Relaxed structures: Ag3InSn2

Films of Ag3InSn2 with (010) faces were cut to different thicknesses. Each has the bulk's composition, and bare surfaces. Indices refer to the conventional cell of the ordered crystal (Cmcm). The in-plane lattice was held at the bulk's, and all atoms relaxed.

Ag3InSn2 (Cmcm), relaxed in PBEsol:
{"group": "Cmcm", "cell": {"a": 10.841, "b": 8.509, "c": 5.616}, "sites": [["Ag", "4a", 0, 0, 0], ["Ag", "8e", 0.1607, 0.5, 0], ["In", "4c", 0, 0.2876, 0.25], ["Sn", "8g", 0.1682, 0.2043, 0.75]]}

The (010) surface of Ag3InSn2 (Cmcm), 4.3 Å film, relaxed in r2SCAN:
12
Lattice="5.639 0 0 0 11.1345 0 0 0 16.6121" pbc="T T F"
In 4.229 0 6.032
Sn 4.229 3.45 7.258
Sn 4.229 7.685 7.258
Ag 0 1.327 8.306
Ag 2.82 1.327 8.306
Ag 0 5.567 8.306
Ag 2.82 5.567 8.306
Ag 0 9.807 8.306
Ag 2.82 9.807 8.306
Sn 1.41 3.45 9.354
Sn 1.41 7.685 9.354
In 1.41 0 10.58

The (010) surface of Ag3InSn2 (Cmcm), 4.3 Å film, relaxed in PBEsol:
12
Lattice="5.6161 0 0 0 10.8423 0 0 0 16.6121" pbc="T T F"
In 4.212 0 6.037
Sn 4.212 3.369 7.182
Sn 4.212 7.473 7.182
Ag 0 1.318 8.306
Ag 2.808 1.318 8.306
Ag 0 5.421 8.306
Ag 2.808 5.421 8.306
Ag 0 9.524 8.306
Ag 2.808 9.524 8.306
Sn 1.404 3.369 9.431
Sn 1.404 7.473 9.431
In 1.404 0 10.575

The (010) surface of Ag3InSn2 (Cmcm), 8.5 Å film, relaxed in r2SCAN:
24
Lattice="5.639 0 0 0 11.1345 0 0 0 20.8661" pbc="T T F"
Sn 4.229 4.162 6.339
Sn 4.229 6.973 6.339
In 4.229 0 7.226
Ag 0.026 2.541 8.21
Ag 2.793 2.541 8.21
Ag 0.026 8.593 8.21
Ag 2.793 8.593 8.21
Ag 2.821 5.567 8.438
Ag 5.638 5.567 8.438
In 1.41 0 9.012
Sn 1.41 3.989 10.382
Sn 1.41 7.145 10.382
Sn 4.229 1.578 10.484
Sn 4.229 9.557 10.484
In 4.229 5.567 11.854
Ag 0.001 0 12.428
Ag 2.818 0 12.428
Ag 2.846 3.026 12.657
Ag 5.613 3.026 12.657
Ag 2.846 8.109 12.657
Ag 5.613 8.109 12.657
In 1.41 5.567 13.64
Sn 1.41 1.406 14.528
Sn 1.41 9.729 14.528

The (010) surface of Ag3InSn2 (Cmcm), 8.5 Å film, relaxed in PBEsol:
24
Lattice="5.6161 0 0 0 10.8423 0 0 0 20.8661" pbc="T T F"
Sn 4.212 4.009 6.358
Sn 4.212 6.834 6.358
In 4.212 0 7.3
Ag 0.029 2.427 8.187
Ag 2.779 2.427 8.187
Ag 0.029 8.416 8.187
Ag 2.779 8.416 8.187
Ag 2.817 5.421 8.466
Ag 5.607 5.421 8.466
In 1.404 0 9.251
Sn 1.404 3.795 10.342
Sn 1.404 7.047 10.342
Sn 4.212 1.626 10.524
Sn 4.212 9.216 10.524
In 4.212 5.421 11.615
Ag 0.009 0 12.4
Ag 2.799 0 12.4
Ag 2.837 2.995 12.679
Ag 5.587 2.995 12.679
Ag 2.837 7.848 12.679
Ag 5.587 7.848 12.679
In 1.404 5.421 13.566
Sn 1.404 1.413 14.508
Sn 1.404 9.43 14.508

The (010) surface of Ag3InSn2 (Cmcm), 12.8 Å film, relaxed in r2SCAN:
36
Lattice="5.639 0 0 0 11.1345 0 0 0 25.1202" pbc="T T F"
Sn 4.229 4.154 6.363
Sn 4.229 6.98 6.363
In 4.229 0 7.511
Ag 0.013 2.421 8.164
Ag 2.807 2.421 8.164
Ag 0.013 8.713 8.164
Ag 2.807 8.713 8.164
Ag 0.001 5.567 8.454
Ag 2.818 5.567 8.454
In 1.41 0 9.564
Sn 1.41 3.819 10.208
Sn 1.41 7.316 10.208
Sn 4.229 1.608 10.59
Sn 4.229 9.526 10.59
In 4.229 5.567 11.151
Ag 0 0 12.56
Ag 2.82 0 12.56
Ag 0 3.297 12.56
Ag 2.82 3.297 12.56
Ag 0 7.837 12.56
Ag 2.82 7.837 12.56
In 1.41 5.567 13.97
Sn 1.41 1.608 14.531
Sn 1.41 9.526 14.531
Sn 4.229 3.819 14.913
Sn 4.229 7.316 14.913
In 4.229 0 15.556
Ag 2.821 5.567 16.666
Ag 5.638 5.567 16.666
Ag 2.832 2.421 16.956
Ag 5.626 2.421 16.956
Ag 2.832 8.713 16.956
Ag 5.626 8.713 16.956
In 1.41 0 17.609
Sn 1.41 4.154 18.757
Sn 1.41 6.98 18.757

The (010) surface of Ag3InSn2 (Cmcm), 12.8 Å film, relaxed in PBEsol:
36
Lattice="5.6161 0 0 0 10.8423 0 0 0 25.1202" pbc="T T F"
Sn 4.212 3.998 6.364
Sn 4.212 6.844 6.364
In 4.212 0 7.513
Ag 0.018 2.361 8.183
Ag 2.79 2.361 8.183
Ag 0.018 8.482 8.183
Ag 2.79 8.482 8.183
Ag 2.811 5.421 8.449
Ag 5.613 5.421 8.449
In 1.404 0 9.666
Sn 1.404 3.712 10.222
Sn 1.404 7.13 10.222
Sn 4.212 1.605 10.596
Sn 4.212 9.238 10.596
In 4.212 5.421 11.128
Ag 0 0 12.56
Ag 2.808 0 12.56
Ag 0 3.214 12.56
Ag 2.808 3.214 12.56
Ag 0 7.629 12.56
Ag 2.808 7.629 12.56
In 1.404 5.421 13.992
Sn 1.404 1.605 14.524
Sn 1.404 9.238 14.524
Sn 4.212 3.712 14.898
Sn 4.212 7.13 14.898
In 4.212 0 15.454
Ag 0.003 5.421 16.671
Ag 2.805 5.421 16.671
Ag 2.826 2.361 16.937
Ag 5.598 2.361 16.937
Ag 2.826 8.482 16.937
Ag 5.598 8.482 16.937
In 1.404 0 17.607
Sn 1.404 3.998 18.757
Sn 1.404 6.844 18.757
